HfV3Mo2N6 (R3)

HfV3Mo2N6 was derived from HfNb3Mo2N6 (R3; itself made from MoN by substitution) by replacing Nb by V.

The geometry is from r2SCAN (VASP, 520 eV cutoff) under symmetry constraints. Values from PBEsol (VASP) and the machine-learned potential PET-OMat-S follow a separate relaxation.

Computing times, on virtual CPUs of a shared Intel Xeon server
Method | k-points | One run
r2SCAN (VASP) | 7×7×7 | not given
r2SCAN (GPAW) | 7×7×7 | 17 min on 8 CPUs
PBEsol (VASP) | 7×7×7 | not given
r2SCAN+rVV10 (VASP) | 7×7×7 | not given
PET-OMat-S | n/a | under 1 s on 1 CPU
One run is the wall time to compute the 12-atom cell from scratch, at fixed geometry with those k-points, plus any analysis of its bands, orbitals and charges, which differs between methods.

The density of states is a broadened average over interpolated bands, and can be 20% or more from the value at the Fermi level itself.

The crystal is trigonal (R3). Its primitive cell in extended XYZ format, in Å:
12
Lattice="2.465 4.2695 0 -2.465 4.2695 0 0 -2.8463 5.5139" pbc="T T T"
N -0.83 1.485 4.158
N 0.829 4.288 1.36
N 1.594 2.808 4.158
N 0.834 1.408 1.36
N -0.764 4.246 4.158
N -1.663 2.843 1.36
V 0 5.693 5.505
V 0 2.846 5.492
V 0 2.846 2.799
Mo 0 5.693 2.753
Mo 0 0 2.726
Hf 0 2.846 0.012

Formation energy (eV/atom): r2SCAN gives −1.042, PBEsol gives −1.092, PET-OMat-S gives −0.924
Volume per atom (Å³): r2SCAN gives 9.67, PBEsol gives 9.47, PET-OMat-S gives 9.81
Bulk modulus (GPa): PET-OMat-S gives 305
Density of states within 0.4 eV of E_F (states/eV per atom): r2SCAN gives 0.40, PBEsol gives 0.40

It has no band gap in r2SCAN, and the states at the Fermi level are mainly V d and Mo d.

At 0 K, PET-OMat-S finds it unstable, with imaginary vibration in a supercell of 48 atoms (down to 110i cm⁻¹).